Relaxed structures: Sc3BPb

In Sc3BPb, every Pb atom was replaced by In, Sn or Bi. Each began in the structure of Sc3BPb, and the atoms and the lattice relaxed within its symmetry.

Sc3BPb (Pm-3m), relaxed in revTPSS (VASP):
{"group": "Pm-3m", "cell": {"a": 4.659}, "sites": [["B", "1b", 0.5, 0.5, 0.5], ["Pb", "1a", 0, 0, 0], ["Sc", "3c", 0, 0.5, 0.5]]}

Sc3BIn (Pm-3m), relaxed in revTPSS (VASP):
{"group": "Pm-3m", "cell": {"a": 4.661}, "sites": [["B", "1b", 0.5, 0.5, 0.5], ["In", "1a", 0, 0, 0], ["Sc", "3c", 0, 0.5, 0.5]]}

Sc3BSn (Pm-3m), relaxed in revTPSS (VASP):
{"group": "Pm-3m", "cell": {"a": 4.627}, "sites": [["B", "1b", 0.5, 0.5, 0.5], ["Sc", "3c", 0, 0.5, 0.5], ["Sn", "1a", 0, 0, 0]]}

Sc3BBi (Pm-3m), relaxed in revTPSS (VASP):
{"group": "Pm-3m", "cell": {"a": 4.659}, "sites": [["B", "1b", 0.5, 0.5, 0.5], ["Bi", "1a", 0, 0, 0], ["Sc", "3c", 0, 0.5, 0.5]]}

Sc3BBi (Pm-3m), relaxed in LDA (CP2K):
{"group": "Pm-3m", "cell": {"a": 4.573}, "sites": [["B", "1b", 0.5, 0.5, 0.5], ["Bi", "1a", 0, 0, 0], ["Sc", "3c", 0, 0.5, 0.5]]}

Sc3BSn (Pm-3m), held on the lattice of Sc3BPb, relaxed in revTPSS (VASP):
{"group": "Pm-3m", "cell": {"a": 4.658}, "sites": [["B", "1b", 0.5, 0.5, 0.5], ["Sc", "3c", 0, 0.5, 0.5], ["Sn", "1a", 0, 0, 0]]}
